Pt4Cu2InGa (P4/mmm)

Pt4Cu2InGa was modelled from Pt2AgGa (P4/mmm) by making a 2 + 2 superlattice of Ga and In (001) planes, then replacing Ag by Cu.

We optimised the atoms and lattice with plane-wave r2SCAN in VASP, keeping the symmetry. For comparison we relaxed it with PBEsol (VASP), the machine-learned potential PET-MAD-S 1.6 and BEEF-vdW (VASP).

Computing times, on virtual CPUs of a shared AMD EPYC server
Method | k-points | One run
r2SCAN (VASP) | 11×11×1 | 3.2 min on 12 CPUs
PBEsol (VASP) | 11×11×1 | 3.7 min on 4 CPUs
BEEF-vdW (VASP) | 11×11×1 | 5 min on 4 CPUs
PET-MAD-S 1.6 | n/a | under 1 s on 1 CPU
One run is the wall time to compute the 16-atom cell from scratch, at fixed geometry with those k-points, plus any analysis of its bands, orbitals and charges, which differs between methods.

BEEF-vdW is a GGA with nonlocal correlation for dispersion forces, fitted with surface chemistry in mind. The density of states is a broadened average over interpolated bands, and can be 20% or more from the value at the Fermi level itself.

Formation energy (eV/atom): r2SCAN gives −0.401, PBEsol gives −0.358, PET-MAD-S 1.6 gives −0.412, BEEF-vdW gives −0.339
Volume per atom (Å³): r2SCAN gives 14.69, PBEsol gives 14.45, PET-MAD-S 1.6 gives 14.72, BEEF-vdW gives 15.40
Bulk modulus (GPa): PET-MAD-S 1.6 gives 172
Density of states within 0.4 eV of E_F (states/eV per atom): r2SCAN gives 0.28, PBEsol gives 0.29, BEEF-vdW gives 0.31

It has no band gap in r2SCAN.

At 0 K, PET-MAD-S 1.6 finds no imaginary vibration in a supercell of 64 atoms.

The crystal is tetragonal (P4/mmm). Its primitive cell in POSCAR format:
Pt4Cu2InGa
1.0
-2.92 0 0
0 -2.92 0
0 0 27.5744
In Ga Cu Pt
2 2 4 8
Direct
0.5 0.5 0.1207
0.5 0.5 0.3793
0.5 0.5 0.6292
0.5 0.5 0.8708
0.5 0.5 0.9912
0.5 0.5 0.25
0.5 0.5 0.5088
0.5 0.5 0.75
0 0 0.0506
0 0 0.3095
0 0 0.5701
0 0 0.8115
0 0 0.1905
0 0 0.4494
0 0 0.6885
0 0 0.9299